Relaxed structures: NbS2

In NbS2, one S atom in 16 was replaced by C, Si or Ge. All runs used one cell of 24 atoms, in which the atoms and the lattice relaxed.

C substituting for S in NbS2 (P63/mmc), 1 in 16, relaxed in rVV10:
{"group": "P3m1", "cell": {"a": 6.777, "c": 11.987}, "sites": [["C", "1a", 0, 0, 0.2132], ["Nb", "1b", "1/3", "2/3", 0.2451], ["Nb", "1b", "1/3", "2/3", 0.7472], ["Nb", "3d", 0.3331, 0.1665, 0.7475], ["Nb", "3d", 0.3505, 0.1753, 0.2434], ["S", "1a", 0, 0, 0.3722], ["S", "1c", "2/3", "1/3", 0.617], ["S", "1c", "2/3", "1/3", 0.878], ["S", "3d", 0.0002, 0.5001, 0.3779], ["S", "3d", 0.0023, 0.5011, 0.1122], ["S", "3d", 0.1664, 0.3328, 0.8783], ["S", "3d", 0.1665, 0.3331, 0.6165]]}

C substituting for S in NbS2 (P63/mmc), 1 in 16, relaxed in r2SCAN+rVV10:
{"group": "P3m1", "cell": {"a": 6.707, "c": 12.014}, "sites": [["C", "1a", 0, 0, 0.214], ["Nb", "1b", "1/3", "2/3", 0.2454], ["Nb", "1b", "1/3", "2/3", 0.7469], ["Nb", "3d", 0.3442, 0.1721, 0.7472], ["Nb", "3d", 0.3506, 0.1753, 0.2439], ["S", "1a", 0, 0, 0.3705], ["S", "1c", "2/3", "1/3", 0.6147], ["S", "1c", "2/3", "1/3", 0.8798], ["S", "3d", 0.0004, 0.5002, 0.3763], ["S", "3d", 0.0024, 0.5012, 0.1146], ["S", "3d", 0.1655, 0.3309, 0.8746], ["S", "3d", 0.1655, 0.3309, 0.6196]]}

Si substituting for S in NbS2 (P63/mmc), 1 in 16, relaxed in rVV10:
24
Lattice="6.8017 0 0 -3.4008 5.8225 -0.1665 0 -0.3369 11.9499" pbc="T T T"
Si -0.015 0.401 0.012
S -1.602 4.495 1.344
S 1.572 4.495 1.344
S 3.386 1.687 1.453
Nb 3.386 5.512 2.735
Nb -0.015 5.63 2.929
Nb 1.842 2.74 3.063
Nb 4.931 2.74 3.063
S -0.015 1.757 4.235
S -1.762 4.753 4.496
S 1.733 4.753 4.496
S 3.386 1.825 4.706
S -0.015 3.829 7.335
S 3.386 3.82 7.391
S 1.69 0.923 7.46
S 5.082 0.923 7.46
Nb -0.015 -0.004 8.987
Nb 3.386 -0.047 9.044
Nb -1.671 2.931 8.961
Nb 1.641 2.931 8.961
S -0.015 3.919 10.501
S 3.386 3.921 10.538
S 1.675 1.003 10.629
S 5.097 1.003 10.629

Si substituting for S in NbS2 (P63/mmc), 1 in 16, relaxed in r2SCAN+rVV10:
24
Lattice="6.7217 0 0 -3.3608 5.7583 -0.1028 0 -0.2069 11.7934" pbc="T T T"
Si -0.015 0.296 0.063
S -1.583 4.581 1.343
S 1.554 4.581 1.343
S 3.346 1.802 1.404
Nb 3.346 5.577 2.74
Nb -0.015 5.691 2.907
Nb 1.812 2.797 3.006
Nb 4.88 2.797 3.006
S -0.015 1.829 4.194
S -1.732 4.778 4.444
S 1.703 4.778 4.444
S 3.346 1.898 4.621
S -0.015 3.838 7.314
S 1.673 0.968 7.403
S 5.019 0.968 7.403
S 3.346 3.832 7.367
Nb -0.015 0.035 8.901
Nb -1.655 2.937 8.911
Nb 1.625 2.937 8.911
Nb 3.346 -0.013 8.958
S -0.015 3.891 10.434
S 1.65 1.008 10.528
S 5.042 1.008 10.528
S 3.346 3.914 10.48

Ge substituting for S in NbS2 (P63/mmc), 1 in 16, relaxed in rVV10:
24
Lattice="6.7165 -0.004 -0.4325 -3.3617 5.8147 0.4329 -0.7668 0.4435 12.2963" pbc="T T T"
Ge 0.317 1.75 0.664
S 2.707 2.308 1.426
S 0.959 5.252 1.697
S -2.333 5.214 1.859
Nb 6.119 0.29 2.783
Nb 2.757 0.34 3.009
Nb 4.296 3.326 3.071
Nb 1.12 3.269 3.216
S 2.811 2.242 4.681
S -0.568 2.26 4.666
S 1.169 5.131 4.867
S -2.225 5.157 5.114
S 4.685 1.165 7.344
S 1.313 1.174 7.535
S 2.994 4.078 7.507
S -0.355 4.073 7.777
Nb 1.475 3.062 9.173
Nb -1.995 3.083 9.384
Nb -0.281 5.969 9.401
Nb -3.604 5.905 9.606
S 4.914 1.062 10.454
S 1.51 1.06 10.679
S 3.211 3.952 10.718
S -0.152 3.926 10.886

Ge substituting for S in NbS2 (P63/mmc), 1 in 16, relaxed in r2SCAN+rVV10:
24
Lattice="6.6437 -0.0106 -0.4655 -3.3311 5.7483 0.4655 -0.8272 0.4775 12.1734" pbc="T T T"
Ge 0.285 1.743 0.657
S 2.599 2.298 1.382
S 0.891 5.218 1.666
S -2.369 5.209 1.847
Nb 5.997 0.313 2.69
Nb 2.687 0.356 2.941
Nb 4.192 3.312 2.996
Nb 1.048 3.259 3.156
S 2.734 2.24 4.589
S -0.614 2.262 4.596
S 1.118 5.087 4.798
S -2.252 5.122 5.054
S 4.605 1.162 7.279
S 2.926 4.043 7.442
S 1.275 1.171 7.488
S -0.382 4.041 7.744
Nb 1.443 3.042 9.103
Nb -2.008 3.067 9.325
Nb -0.299 5.905 9.36
Nb -3.592 5.839 9.569
S 4.862 1.067 10.345
S 1.48 1.053 10.579
S 3.164 3.906 10.624
S -0.172 3.866 10.81
